Relaxed structures: Cr2SbTe

Films of Cr2SbTe with (11-20) faces were cut to different thicknesses. Each has the bulk's composition, and bare surfaces. The in-plane lattice was held at the bulk's, and all atoms relaxed.

Cr2SbTe (P-6m2), spin-polarized, relaxed in PBEsol (Quantum ESPRESSO):
{"group": "P-6m2", "cell": {"a": 3.996, "c": 5.816}, "sites": [["Cr", "2g", 0, 0, 0.2537], ["Sb", "1f", "2/3", "1/3", 0.5], ["Te", "1c", "1/3", "2/3", 0]]}

The (11-20) surface of Cr2SbTe (P-6m2), 4.0 Å film, spin-polarized, relaxed in PBEsol (Quantum ESPRESSO):
8
Lattice="5.8166 0 0 0 6.9216 0 0 0 14.994" pbc="T T F"
Te 0 1.731 6.095
Sb 2.908 5.191 6.081
Cr 1.469 0 7.497
Cr 4.348 0 7.497
Cr 1.469 3.461 7.497
Cr 4.348 3.461 7.497
Sb 2.908 1.73 8.913
Te 0 5.191 8.899

The (11-20) surface of Cr2SbTe (P-6m2), 6.0 Å film, spin-polarized, relaxed in PBEsol (Quantum ESPRESSO):
12
Lattice="5.8166 0 0 0 6.9216 0 0 0 16.9881" pbc="T T F"
Te 0 1.185 6.392
Sb 2.908 5.717 6.507
Cr 1.465 3.448 6.66
Cr 4.351 3.448 6.66
Cr 1.463 0.032 8.494
Cr 4.353 0.032 8.494
Sb 2.908 2.233 8.494
Te 0 4.713 8.494
Cr 1.465 3.448 10.328
Cr 4.351 3.448 10.328
Sb 2.908 5.717 10.481
Te 0 1.185 10.596

The (11-20) surface of Cr2SbTe (P-6m2), 8.0 Å film, spin-polarized, relaxed in PBEsol (Quantum ESPRESSO):
16
Lattice="5.8166 0 0 0 6.9216 0 0 0 18.9821" pbc="T T F"
Te 0 1.234 6.282
Sb 2.908 5.646 6.4
Cr 1.474 3.421 6.798
Cr 4.342 3.421 6.798
Cr 1.461 0.041 8.293
Cr 4.355 0.041 8.293
Te 0 4.67 8.614
Sb 2.908 2.291 8.696
Sb 2.908 5.752 10.286
Te 0 1.209 10.368
Cr 1.461 3.501 10.69
Cr 4.355 3.501 10.69
Cr 1.474 6.882 12.184
Cr 4.342 6.882 12.184
Sb 2.908 2.185 12.582
Te 0 4.695 12.7
